Relaxed structures: InGaSSe

Sheets with different numbers of (0001) layers were taken from layered InGaSSe, stacked as in the bulk. Indices refer to the conventional cell of the ordered crystal (R3m). Each sheet stands free in vacuum, and its atoms and in-plane lattice relaxed.

A sheet of InGaSSe (R3m), 1 layer, relaxed in PBE+D3(BJ) (GPAW):
4
Lattice="3.7984 0 0 -1.8992 3.2895 0 0 0 18.0352" pbc="T T F"
Se 0 2.193 6.497
In 0 0 7.911
Ga 0 0 10.53
S 0 2.193 11.549

A sheet of InGaSSe (R3m), 2 layers, relaxed in PBE+D3(BJ) (GPAW):
8
Lattice="3.8001 0 0 -1.9001 3.291 0 0 0 26.0528" pbc="T T F"
Se 0 2.194 6.495
In 0 0 7.907
Ga 0 0 10.524
S 0 2.194 11.538
Se 1.9 1.097 14.526
In 0 2.194 15.934
Ga 0 2.194 18.552
S 1.9 1.097 19.569

A sheet of InGaSSe (R3m), 4 layers, relaxed in PBE+D3(BJ) (GPAW):
16
Lattice="3.8019 0 0 -1.9009 3.2925 0 0 0 42.0879" pbc="T T F"
Se 0 2.195 6.52
In 0 0 7.932
Ga 0 0 10.549
S 0 2.195 11.562
Se 1.901 1.098 14.538
In 0 2.195 15.945
Ga 0 2.195 18.559
S 1.901 1.098 19.569
Se 0 0 22.53
In 1.901 1.098 23.937
Ga 1.901 1.098 26.551
S 0 0 27.561
Se 0 2.195 30.536
In 0 0 31.944
Ga 0 0 34.561
S 0 2.195 35.577
